Y3Ru2Cu (P4/mmm)

This crystal was modelled from Y3Ru2Ni (P4/mmm) by replacing Ni by Cu.

Structure relaxed by r2SCAN in our DFT code. Relaxed separately: PBEsol (our DFT code).

Computing times, on virtual CPUs of a shared AMD EPYC server
Method | k-points | One run
r2SCAN (our DFT code) | 10×10×4 | 45 s on 1 CPU
PBEsol (our DFT code) | 10×10×4 | 27 s on 1 CPU
rMGGAC (VASP) | 10×10×4 | not given
r2SCAN+rVV10 (our DFT code) | 10×10×4 | 33 s on 1 CPU
HSE06 (our DFT code) | 8×8×3 | 65 s on 2 CPUs
PBEsol+DMFT (w2dynamics) | 12×12×4 | not given
One run is the wall time to compute the 6-atom cell from scratch, at fixed geometry with those k-points, plus any analysis of its bands, orbitals and charges, which differs between methods. DMFT's k-points and times are for primitive cells, which can have fewer atoms, and one run covers its bands and all the iterations of its loop.

The plasma energy is the unscreened one, from the bands' slopes on the Fermi surface, which was sampled on a fine grid of its own, and not on the k-mesh. It is not the plasmon's energy, which is shifted by transitions between bands. Among metals that have been measured, Drude fits to optical data mostly come within 10% of such values for simple and noble metals. They are up to about 40% lower for transition metals and their compounds, and lower still for strongly correlated ones. The mean over directions is a root mean square. The resistivity is only the part that phonons cause in a perfect, ordered crystal, by the Boltzmann equation with harmonic phonons and no thermal expansion. In tests, half of 74 compounds measured 1.1 to 2 times r2SCAN's value, or 1.2 to 2.1 times PBEsol's, in part from their defects. A quarter measured more, carbides often several times as much, and a few about a third less than was computed. The mean over directions is the inverse of the mean conductivity, and is near a polycrystal's value.

Property | Method and value
Formation energy (eV/atom) | r2SCAN gives −0.339, PBEsol gives −0.280
Volume per atom (Å³) | r2SCAN gives 20.04, PBEsol gives 19.39
Resistivity from phonons at 300 K (mean over directions), in μΩ cm | r2SCAN gives 12.97, PBEsol gives 12.74
Drude plasma energy (mean over directions), in eV | r2SCAN gives 4.68, PBEsol gives 4.41

It has no band gap in r2SCAN. It has none in HSE06 either. Dynamical mean-field theory (PBEsol+DMFT in w2dynamics; U = 4.7 eV and J = 0.62 eV on Ru d) describes the paramagnet at 600 K. Such results depend on U and J. The paramagnet is a Fermi liquid. It has a mass enhancement of 1.1 and no large unscreened d moment.

At 0 K, r2SCAN finds no imaginary vibration in a supercell of 192 atoms.

{"space_group": "P4/mmm (No. 123)", "abc_angstrom": [3.407, 3.407, 10.36], "angles": [90, 90, 90], "sites": [["Cu", "1d", 0.5, 0.5, 0.5], ["Y", "1a", 0, 0, 0], ["Y", "2g", 0, 0, 0.3239], ["Ru", "2h", 0.5, 0.5, 0.1694]]}